Tetragonal MgCdZn6S8 from first principles

The starting structure is that of CdZn3Se4 (P-43m), with Se replaced by S and half of the Cd replaced by Mg in one ordered arrangement.

Method
The geometry is from PBE (VASP, 450 eV cutoff) under symmetry constraints. Single-point runs followed with the hybrid HSE06@PBE (GPAW) and r2SCAN (VASP). Values from the machine-learned potential SevenNet-0 follow a separate relaxation.

Computing times, on virtual CPUs of a shared server
Method | k-points | One run
PBE (VASP) | 5×5×3 | not given
r2SCAN (VASP) | 5×5×3 | not given
HSE06@PBE (GPAW) | 3×3×1 | 2.5 min on 4 CPUs
SevenNet-0 | n/a | under 1 s on 1 CPU
One run is the wall time to compute the 16-atom cell from scratch, at fixed geometry with those k-points, plus any analysis of its bands, orbitals and charges, which differs between methods.

The formation energy's elemental references include the S8 molecule.

Properties
Property | Method and value
Band gap (eV) | PBE gives 1.95, HSE06@PBE gives 3.02, r2SCAN gives 2.48
Formation energy (eV/atom) | PBE gives −0.848, SevenNet-0 gives −0.854
Volume per atom (Å³) | PBE gives 21.22, SevenNet-0 gives 21.30
Mean static permittivity | PBE gives 9.2
Bulk modulus (GPa) | PBE gives 66, SevenNet-0 gives 66
Harmonic-mean electron mass (m_e) | PBE gives 0.175

In PBE the gap is direct; the valence edge is mainly S p; the conduction edge is mainly S s and Zn s.

Stability
At 0 K, PBE finds no imaginary vibration at the zone centre.

Structure
The crystal is tetragonal (P-42m). Its primitive cell in POSCAR format:
MgCdZn6S8
1.0
5.5379 0 0
0 5.5379 0
0 0 11.0694
Mg S Zn Cd
1 8 6 1
Direct
0 0 0
0.7371 0.7371 0.3673
0.2629 0.2629 0.3673
0.2552 0.7448 0.1264
0.7448 0.2552 0.1264
0.7448 0.7448 0.8736
0.2552 0.2552 0.8736
0.2629 0.7371 0.6327
0.7371 0.2629 0.6327
0.5 0.5 0
0 0.5 0.2472
0.5 0 0.2472
0.5 0.5 0.5
0 0.5 0.7528
0.5 0 0.7528
0 0 0.5

Mg has 4 S at 2.44 Å; Zn has 4 S at 2.37 Å; Cd has 4 S at 2.53 Å.